Tl2HfBr6 (C2/m)

This crystal was derived from Tl2ZrBr6 (C2/m) by replacing Zr by Hf.

Method
Our DFT code relaxed the cell in HSE06, with our DFT code's soft PAW datasets, plane waves to 420 eV, Gaussian smearing of 0.02 eV. A copy was also relaxed with r2SCAN (our DFT code) and the machine-learned potential PET-MAD-S 1.6.

Computing times, on virtual CPUs of a shared Intel Xeon server
Method | k-points | One run
HSE06 (our DFT code) | 5×5×4 | 2.6 min on 4 CPUs
r2SCAN (our DFT code) | 5×5×4 | 2.3 min on 1 CPU
MVS (VASP) | 5×5×4 | not given
GLLB-SC (GPAW) | 5×5×4 | not given
M05-2X (VASP) | 3×3×3 | not given
PET-MAD-S 1.6 | n/a | under 1 s on 1 CPU
One run is the wall time to compute the 9-atom cell from scratch, at fixed geometry with those k-points, plus any analysis of its bands, orbitals and charges, which differs between methods.

Spin-orbit coupling is left out of the properties listed below, though the crystal holds Tl. The formation energy's elemental references include the Br2 molecule.

Structure
data_Tl2HfBr6
_symmetry_space_group_name_H-M 'C2/m'
_symmetry_Int_Tables_number 12
_cell_length_a 13.144
_cell_length_b 7.58
_cell_length_c 7.795
_cell_angle_alpha 90
_cell_angle_beta 125.1
_cell_angle_gamma 90
loop_
_atom_site_label
_atom_site_fract_x
_atom_site_fract_y
_atom_site_fract_z
Br1 0.235 0 0.3112
Br2 0.4568 0.2569 0.1892
Hf1 0 0 0
Tl1 0.7518 0 0.2357

Properties
Property | Method and value
Band gap (eV) | HSE06 gives 4.12, r2SCAN gives 3.37
Formation energy (eV/atom) | HSE06 gives −1.394, r2SCAN gives −1.504, PET-MAD-S 1.6 gives −1.510
Volume per atom (Å³) | HSE06 gives 35.30, r2SCAN gives 33.18, PET-MAD-S 1.6 gives 33.05
Harmonic-mean electron mass (m_e) | r2SCAN gives 1.467
Harmonic-mean hole mass (m_e) | r2SCAN gives 1.50

In HSE06 the gap is indirect. M05-2X typically makes a semiconductor's gap 2.1 eV too wide. The hybrid M05-2X in the program VASP disagrees on the band gap, giving 6.68 eV.

Stability
At 0 K, HSE06 finds a vibration that is very soft or unstable.